Relaxed structures: AuAl2

Hydrostatic pressure was applied to AuAl2. The atoms and the lattice relaxed at each pressure.

AuAl2 (Fm-3m), at 5 GPa, relaxed in PBEsol (GPAW):
{"group": "Fm-3m", "cell": {"a": 5.933}, "sites": [["Al", "8c", 0.25, 0.25, 0.25], ["Au", "4a", 0, 0, 0]]}

AuAl2 (Fm-3m), at 5 GPa, relaxed in r2SCAN (GPAW):
{"group": "Fm-3m", "cell": {"a": 5.943}, "sites": [["Al", "8c", 0.25, 0.25, 0.25], ["Au", "4a", 0, 0, 0]]}

AuAl2 (Fm-3m), at 5 GPa, relaxed in PBE (SIESTA):
{"group": "Fm-3m", "cell": {"a": 6.006}, "sites": [["Al", "8c", 0.25, 0.25, 0.25], ["Au", "4a", 0, 0, 0]]}

AuAl2 (Fm-3m), at 10 GPa, relaxed in PBEsol (GPAW):
{"group": "Fm-3m", "cell": {"a": 5.867}, "sites": [["Al", "8c", 0.25, 0.25, 0.25], ["Au", "4a", 0, 0, 0]]}

AuAl2 (Fm-3m), at 10 GPa, relaxed in r2SCAN (GPAW):
{"group": "Fm-3m", "cell": {"a": 5.878}, "sites": [["Al", "8c", 0.25, 0.25, 0.25], ["Au", "4a", 0, 0, 0]]}

AuAl2 (Fm-3m), at 10 GPa, relaxed in PBE (SIESTA):
{"group": "Fm-3m", "cell": {"a": 5.932}, "sites": [["Al", "8c", 0.25, 0.25, 0.25], ["Au", "4a", 0, 0, 0]]}

AuAl2 (Fm-3m), at 20 GPa, relaxed in PBEsol (GPAW):
{"group": "Fm-3m", "cell": {"a": 5.76}, "sites": [["Al", "8c", 0.25, 0.25, 0.25], ["Au", "4a", 0, 0, 0]]}

AuAl2 (Fm-3m), at 20 GPa, relaxed in PBE (VASP):
{"group": "Fm-3m", "cell": {"a": 5.786}, "sites": [["Al", "8c", 0.25, 0.25, 0.25], ["Au", "4a", 0, 0, 0]]}

AuAl2 (Fm-3m), at 20 GPa, relaxed in r2SCAN (GPAW):
{"group": "Fm-3m", "cell": {"a": 5.771}, "sites": [["Al", "8c", 0.25, 0.25, 0.25], ["Au", "4a", 0, 0, 0]]}
